Crystal record: W2ZrS2Se4 (P3m1)

This crystal was modelled from W2MoS2Se4 (P3m1) by replacing Mo by Zr.

Structure relaxed by r2SCAN+D3(BJ) in the program VASP. Relaxed separately: rev-vdW-DF2 (VASP).

Computing times, on virtual CPUs of a shared Intel Xeon server
Method | k-points | One run
r2SCAN+D3(BJ) (VASP) | 12×12×2 | not given
r2SCAN+D3(BJ) (GPAW) | 12×12×2 | 2.5 min on 8 CPUs
rev-vdW-DF2 (VASP) | 12×12×2 | not given
r2SCAN (VASP) | 12×12×2 | not given
mTASK (VASP) | 12×12×2 | not given
HSE06+D3(BJ) (VASP) | 12×12×2 | not given
One run is the wall time to compute the 9-atom cell from scratch, at fixed geometry with those k-points, plus any analysis of its bands, orbitals and charges, which differs between methods. HSE06+D3(BJ) (VASP) takes its exact exchange from every second k-point along each axis.

A machine-learned potential finds that this structure, once disturbed, distorts and gains at least 10 meV per atom. The formation energy's elemental references include the S8 molecule. The density of states is a broadened average over interpolated bands, and can be 20% or more from the value at the Fermi level itself.

Property | r2SCAN+D3(BJ) | rev-vdW-DF2
Formation energy (eV/atom) | −0.870 | −0.798
Volume per atom (Å³) | 21.54 | 21.45
Density of states at E_F (states/eV per atom) | 0.12 | 0.19

It has no band gap in r2SCAN+D3(BJ), and the states at the Fermi level are mainly Zr d and W d. It has none in HSE06+D3(BJ) either.

{"space_group": "P3m1 (No. 156)", "abc_angstrom": [3.371, 3.371, 19.706], "angles": [90, 90, 120], "sites": [["S", "1b", 0.3333, 0.6667, 0.0802], ["S", "1b", 0.3333, 0.6667, 0.9281], ["Se", "1a", 0, 0, 0.2386], ["Se", "1a", 0, 0, 0.4051], ["Se", "1b", 0.3333, 0.6667, 0.5659], ["Se", "1b", 0.3333, 0.6667, 0.7454], ["Zr", "1a", 0, 0, 0.6558], ["W", "1a", 0, 0, 0.0041], ["W", "1b", 0.3333, 0.6667, 0.3218]]}